Computed properties of TaGeP (P4/nmm)

This crystal was built from TaSiP (P4/nmm) by replacing Si by Ge.

Method
We optimised the atoms and lattice with plane-wave r2SCAN, keeping the symmetry. For comparison we relaxed it with the hybrid HSE06, PBEsol and the machine-learned potential PET-MAD-S 1.6.

Computing times, on virtual CPUs of a shared AMD EPYC server
Method | k-points | One run
r2SCAN | 10×10×5 | 50 s on 1 CPU
PBEsol | 10×10×5 | 28 s on 1 CPU
r2SCAN+SOC | 10×10×5 | 69 s on 1 CPU
HSE06 | 8×8×4 | 1.9 min on 2 CPUs
HSE03 | 8×8×4 | 1.8 min on 2 CPUs
PET-MAD-S 1.6 | n/a | 1 s on 1 CPU
One run is the wall time to compute the 6-atom cell from scratch, at fixed geometry with those k-points, plus any analysis of its bands, orbitals and charges, which differs between methods.

The formation energy's elemental references include orthorhombic P. HSE06 tends to make a metal's bands too wide and its moments too large, so a GGA is often nearer to measurement. The density of states is a broadened average over interpolated bands, and can be 20% or more from the value at the Fermi level itself.

Properties
Formation energy (eV/atom): r2SCAN gives −0.479, HSE06 gives −0.542, PBEsol gives −0.534, PET-MAD-S 1.6 gives −0.486
Volume per atom (Å³): r2SCAN gives 15.90, HSE06 gives 15.77, PBEsol gives 15.60, PET-MAD-S 1.6 gives 15.91
Bulk modulus (GPa): HSE06 gives 179, PBEsol gives 175, PET-MAD-S 1.6 gives 148
Density of states at E_F (states/eV per atom): r2SCAN gives 0.21, HSE06 gives 0.14, PBEsol gives 0.23
Shear modulus (GPa): HSE06 gives 123, PBEsol gives 109, PET-MAD-S 1.6 gives 86
Debye temperature from elasticity (K): HSE06 gives 460, PBEsol gives 435, PET-MAD-S 1.6 gives 388
Highest phonon at Γ (cm⁻¹): r2SCAN gives 360, HSE06 gives 372, PBEsol gives 358, PET-MAD-S 1.6 gives 342

It has no band gap in r2SCAN, and the states at the Fermi level are mainly Ta d. It has none in HSE06 or HSE03 either.

Stability
At 0 K, r2SCAN finds no imaginary vibration at the zone centre.

Structure
Tetragonal, P4/nmm (No. 129, origin choice 1), with a = 3.504 Å, c = 7.771 Å
Ge 2a (0, 0, 0)
P 2c (0, 1/2, 0.393)
Ta 2c (1/2, 0, 0.271)